Relaxed structures: ThSb2

In strained ThSb2, one Sb atom in 16 (5-fold site) was replaced by As, Sn or Pb. All runs used one cell of 24 atoms, in which the atoms and the lattice normal to the strained plane relaxed.

As substituting for Sb (5-fold site) in ThSb2 (Cmme), under +1.5% of biaxial strain in the (110) plane, 1 in 16, relaxed in PBEsol:
{"group": "Fmm2", "cell": {"a": 12.193, "b": 12.534, "c": 18.268}, "sites": [["As", "4a", 0, 0, 0.8192], ["Sb", "4a", 0, 0, 0.3197], ["Sb", "8b", 0.25, 0.25, 0.3168], ["Sb", "8c", 0, 0.2486, 0.1825], ["Sb", "8d", 0.2486, 0, 0.1823], ["Sb", "16e", 0.1241, 0.1238, 0.4994], ["Sb", "16e", 0.1247, 0.1249, 0.0004], ["Th", "4a", 0, 0, 0.1385], ["Th", "4a", 0, 0, 0.6446], ["Th", "8b", 0.25, 0.25, 0.1372], ["Th", "8c", 0, 0.2444, 0.8606], ["Th", "8d", 0.2429, 0, 0.8601]]}

Sn substituting for Sb (5-fold site) in ThSb2 (Cmme), under +1.5% of biaxial strain in the (110) plane, 1 in 16, relaxed in PBEsol:
{"group": "Fmm2", "cell": {"a": 12.279, "b": 12.534, "c": 18.268}, "sites": [["Sb", "4a", 0, 0, 0.3156], ["Sb", "8b", 0.25, 0.25, 0.3174], ["Sb", "8c", 0, 0.2482, 0.6828], ["Sb", "8d", 0.2482, 0, 0.683], ["Sb", "16e", 0.1246, 0.1247, 0.999], ["Sb", "16e", 0.1249, 0.1249, 0.5004], ["Sn", "4a", 0, 0, 0.8214], ["Th", "4a", 0, 0, 0.1377], ["Th", "4a", 0, 0, 0.6363], ["Th", "8b", 0.25, 0.25, 0.138], ["Th", "8c", 0, 0.2478, 0.3623], ["Th", "8d", 0.2476, 0, 0.3623]]}

Pb substituting for Sb (5-fold site) in ThSb2 (Cmme), under +1.5% of biaxial strain in the (110) plane, 1 in 16, relaxed in PBEsol:
{"group": "Fmm2", "cell": {"a": 12.297, "b": 12.534, "c": 18.268}, "sites": [["Pb", "4a", 0, 0, 0.8215], ["Sb", "4a", 0, 0, 0.3151], ["Sb", "8b", 0.25, 0.25, 0.3175], ["Sb", "8c", 0, 0.2479, 0.6829], ["Sb", "8d", 0.2478, 0, 0.6832], ["Sb", "16e", 0.1247, 0.1247, 0.9989], ["Sb", "16e", 0.125, 0.125, 0.5005], ["Th", "4a", 0, 0, 0.1375], ["Th", "4a", 0, 0, 0.635], ["Th", "8b", 0.25, 0.25, 0.138], ["Th", "8c", 0, 0.2461, 0.3626], ["Th", "8d", 0.246, 0, 0.3626]]}
